Computed properties of TiWNiAl (F-43m)

This crystal was derived from TiRuNiAl (F-43m) by replacing Ru by W.

Structure relaxed by r2SCAN in our DFT code. Relaxed separately: the hybrid HSE06 (our DFT code).

Computing times, on virtual CPUs of a shared AMD EPYC server
Method | k-points | One run
r2SCAN (our DFT code) | 10×10×10 | 20 s on 1 CPU
SCAN (VASP) | 10×10×10 | not given
HSE06 (our DFT code) | 8×8×8 | 55 s on 2 CPUs
RPA@r2SCAN (VASP) | n/a | not given
One run is the wall time to compute the 4-atom cell from scratch, at fixed geometry with those k-points, plus any analysis of its bands, orbitals and charges, which differs between methods. The RPA's time for a cell covers about twenty starts of its program, on the primitive cell and several k-meshes, which count as one run.

The properties listed below are for a state with no moment on Ni. The plasma energy is the unscreened one, from the bands' slopes on the Fermi surface, which was sampled on a fine grid of its own, and not on the k-mesh. It is not the plasmon's energy, which is shifted by transitions between bands. Among metals that have been measured, Drude fits to optical data mostly come within 10% of such values for simple and noble metals. They are up to about 40% lower for transition metals and their compounds, and lower still for strongly correlated ones. Spin-orbit coupling can matter with W: in tests on metals with 5d elements, it lowered the plasma energy by 5% typically and 17% at most. The product ρλ of resistivity and mean free path follows from the Fermi surface alone, which was sampled on a fine grid of its own, and not on the k-mesh. It assumes one mean free path λ for all electrons, and gives neither ρ nor λ by itself. The smaller it is, the less resistivity a thin film's or wire's surfaces add. As a guide to real films it is rough: among metals that have been measured, fits to resistivity against thickness match it for some, and are larger for most, at times tenfold. Spin-orbit coupling can matter with W: in tests on W and Pt, it raised ρλ by 10 to 25%. HSE06 tends to make a metal's bands too wide and its moments too large, so a GGA is often nearer to measurement.

Property | r2SCAN | HSE06
Formation energy (eV/atom) | −0.048 | 0.004
Volume per atom (Å³) | 14.15 | 14.12
Drude plasma energy (mean over directions), in eV | 4.03 | n/a
Resistivity times mean free path, ρλ (mean over directions), in 10⁻¹⁶ Ω m² | 8.01 | n/a

It has no band gap in r2SCAN, and the states at the Fermi level are mainly W d and Ti d. It has none in HSE06 either.

At 0 K, r2SCAN finds no imaginary vibration in a supercell of 256 atoms. The RPA's numerical error is about 5 meV per atom in a crystal with a clear gap and 15 in one without, or at times three times that, so it doesn't resolve smaller differences. Its formation energies count from magnetic elements whose own energies can be 0.1 to 0.2 eV per atom off. In RPA@r2SCAN (VASP), at the r2SCAN geometry, this crystal's formation energy from the elements is −0.020 eV/atom.

Cubic, F-43m (No. 216), with a = 6.094 Å
Al 4b (0, 0, 1/2)
Ti 4a (0, 0, 0)
Ni 4c (1/4, 1/4, 1/4)
W 4d (1/4, 1/4, 3/4)